Relaxed structures: Al4GaN5

In Al4GaN5, every Al atom was replaced by Sc, Y or Sb. Each began in the structure of Al4GaN5, and the atoms and the lattice relaxed within its symmetry.

Y4GaN5 (R3m), relaxed in PBEsol (VASP):
{"group": "R3m", "cell": {"a": 3.605, "c": 44.22}, "sites": [["Ga", "3a", 0, 0, 0.4017], ["N", "3a", 0, 0, 0.0553], ["N", "3a", 0, 0, 0.2496], ["N", "3a", 0, 0, 0.4452], ["N", "3a", 0, 0, 0.6525], ["N", "3a", 0, 0, 0.8466], ["Y", "3a", 0, 0, 0.0039], ["Y", "3a", 0, 0, 0.1983], ["Y", "3a", 0, 0, 0.6013], ["Y", "3a", 0, 0, 0.7954]]}
